Relaxed structures: InGa4As4Sb

In InGa4As4Sb, every As atom was replaced by N or P. Each began in the structure of InGa4As4Sb, and the atoms and the lattice relaxed within its symmetry.

InGa4As4Sb (Cm), relaxed in r2SCAN (VASP):
{"group": "Cm", "cell": {"a": 13.728, "b": 4.137, "c": 10.138, "beta": 119.6}, "sites": [["As", "2a", 0.0004, 0, 0.2561], ["As", "2a", 0.109, 0.5, 0.6441], ["As", "2a", 0.293, 0.5, 0.4405], ["As", "2a", 0.4001, 0, 0.8625], ["Ga", "2a", 0.0993, 0.5, 0.3948], ["Ga", "2a", 0.2011, 0, 0.7877], ["Ga", "2a", 0.306, 0.5, 0.2081], ["Ga", "2a", 0.4915, 0.5, 0.007], ["In", "2a", 0.4033, 0, 0.6039], ["Sb", "2a", 0.1965, 0, 0.0453]]}

InGa4As4Sb (Cm), relaxed in PBEsol (VASP):
{"group": "Cm", "cell": {"a": 13.7, "b": 4.13, "c": 10.117, "beta": 119.61}, "sites": [["As", "2a", 0.0004, 0, 0.2561], ["As", "2a", 0.109, 0.5, 0.6443], ["As", "2a", 0.2931, 0.5, 0.4407], ["As", "2a", 0.4002, 0, 0.8624], ["Ga", "2a", 0.0991, 0.5, 0.3947], ["Ga", "2a", 0.201, 0, 0.7879], ["Ga", "2a", 0.306, 0.5, 0.208], ["Ga", "2a", 0.4913, 0.5, 0.0068], ["In", "2a", 0.4035, 0, 0.604], ["Sb", "2a", 0.1963, 0, 0.0452]]}

InGa4N4Sb (Cm), relaxed in PBEsol (VASP):
{"group": "Cm", "cell": {"a": 11.876, "b": 3.261, "c": 8.798, "beta": 121.09}, "sites": [["Ga", "2a", 0.1131, 0.5, 0.386], ["Ga", "2a", 0.1894, 0, 0.7346], ["Ga", "2a", 0.3508, 0.5, 0.2795], ["Ga", "2a", 0.4523, 0.5, 0.0047], ["In", "2a", 0.4204, 0, 0.6358], ["N", "2a", 0.0083, 0, 0.2594], ["N", "2a", 0.1065, 0.5, 0.6048], ["N", "2a", 0.3019, 0.5, 0.457], ["N", "2a", 0.3793, 0, 0.863], ["Sb", "2a", 0.1782, 0, 0.0252]]}

InGa4P4Sb (Cm), relaxed in r2SCAN (VASP):
{"group": "Cm", "cell": {"a": 13.321, "b": 4.009, "c": 9.837, "beta": 119.63}, "sites": [["Ga", "2a", 0.1004, 0.5, 0.3935], ["Ga", "2a", 0.2, 0, 0.7804], ["Ga", "2a", 0.3111, 0.5, 0.2164], ["Ga", "2a", 0.486, 0.5, 0.0064], ["In", "2a", 0.4046, 0, 0.606], ["P", "2a", 0.0017, 0, 0.2574], ["P", "2a", 0.1084, 0.5, 0.6399], ["P", "2a", 0.2943, 0.5, 0.4436], ["P", "2a", 0.3982, 0, 0.8619], ["Sb", "2a", 0.1955, 0, 0.0445]]}

InGa4P4Sb (Cm), relaxed in PBEsol (VASP):
{"group": "Cm", "cell": {"a": 13.275, "b": 3.997, "c": 9.805, "beta": 119.63}, "sites": [["Ga", "2a", 0.1002, 0.5, 0.3931], ["Ga", "2a", 0.1997, 0, 0.78], ["Ga", "2a", 0.3113, 0.5, 0.2171], ["Ga", "2a", 0.4856, 0.5, 0.006], ["In", "2a", 0.4049, 0, 0.6063], ["P", "2a", 0.0019, 0, 0.2574], ["P", "2a", 0.1082, 0.5, 0.6397], ["P", "2a", 0.2945, 0.5, 0.4443], ["P", "2a", 0.3983, 0, 0.8619], ["Sb", "2a", 0.1955, 0, 0.0444]]}

InGa4P4Sb (Cm), held on the lattice of InGa4As4Sb, relaxed in r2SCAN (VASP):
{"group": "Cm", "cell": {"a": 13.724, "b": 4.135, "c": 10.135, "beta": 119.6}, "sites": [["Ga", "2a", 0.1005, 0.5, 0.3949], ["Ga", "2a", 0.201, 0, 0.7818], ["Ga", "2a", 0.3105, 0.5, 0.2161], ["Ga", "2a", 0.4864, 0.5, 0.006], ["In", "2a", 0.4034, 0, 0.6037], ["P", "2a", 0.0012, 0, 0.2567], ["P", "2a", 0.1083, 0.5, 0.6407], ["P", "2a", 0.2944, 0.5, 0.4434], ["P", "2a", 0.3978, 0, 0.8605], ["Sb", "2a", 0.1966, 0, 0.0461]]}

InGa4P4Sb (Cm), held on the lattice of InGa4As4Sb, relaxed in PBEsol (VASP):
{"group": "Cm", "cell": {"a": 13.699, "b": 4.13, "c": 10.117, "beta": 119.61}, "sites": [["Ga", "2a", 0.014, 0, 0.9944], ["Ga", "2a", 0.1891, 0, 0.7833], ["Ga", "2a", 0.2992, 0.5, 0.2185], ["Ga", "2a", 0.3997, 0, 0.6054], ["In", "2a", 0.0965, 0.5, 0.3962], ["P", "2a", 0.1021, 0.5, 0.1397], ["P", "2a", 0.2054, 0, 0.5561], ["P", "2a", 0.3919, 0, 0.3593], ["P", "2a", 0.4987, 0.5, 0.7433], ["Sb", "2a", 0.3034, 0.5, 0.9539]]}
